Mg2CdZn2O5 (R3m)

Mg2CdZn2O5 was derived from Mg2CdZn2O5 (R3m; itself made from ZnO by substitution) by rearranging the Zn and Cd atoms into a pattern of space group R3m.

How was it computed?
We optimised the atoms and lattice with plane-wave PBE in VASP, keeping the symmetry. For comparison we relaxed it with the machine-learned potential SevenNet-l3i5.

Computing times, on virtual CPUs of a shared server
Method | k-points | One run
PBE (VASP) | 7×7×7 | 2.9 min on 8 CPUs
SevenNet-l3i5 | n/a | 1.4 s on 1 CPU
One run is the wall time to compute the 20-atom cell from scratch, at fixed geometry with those k-points, plus any analysis of its bands, orbitals and charges, which differs between methods.

Where are the atoms?
Trigonal, R3m (No. 160, hexagonal axes), with a = 3.321 Å, c = 82.696 Å
O 3a (0, 0, 0.3226), 3a (0, 0, 0.8225), 3a (0, 0, 0.6241), 3a (0, 0, 0.1241), 3a (0, 0, 0.9260), 3a (0, 0, 0.4260), 3a (0, 0, 0.2273), 3a (0, 0, 0.7273), 3a (0, 0, 0.5286), 3a (0, 0, 0.0212)
Mg 3a (0, 0, 0.2986), 3a (0, 0, 0.7987), 3a (0, 0, 0.6001), 3a (0, 0, 0.1001)
Zn 3a (0, 0, 0.9974), 3a (0, 0, 0.9019), 3a (0, 0, 0.4019), 3a (0, 0, 0.2031)
Cd 3a (0, 0, 0.5016), 3a (0, 0, 0.7003)

Mg has 4 O at 1.97 to 2.03 Å; Zn has 4 O at 1.97 to 2.03 Å; Cd has 4 O at 2.17 to 2.24 Å.

What does the calculation predict?
Property | PBE | SevenNet-l3i5
Band gap (eV) | 0.38 | n/a
Formation energy (eV/atom) | −1.799 | −1.787
Volume per atom (Å³) | 13.16 | 13.21
Bulk modulus (GPa) | n/a | 115
Harmonic-mean electron mass (m_e) | 0.229 | n/a
Harmonic-mean hole mass (m_e) | 0.81 | n/a

In PBE the gap is direct in this ordered cell; the valence edge is mainly O p.

What is known of its stability?
At 0 K, SevenNet-l3i5 finds no imaginary vibration in a supercell of 80 atoms.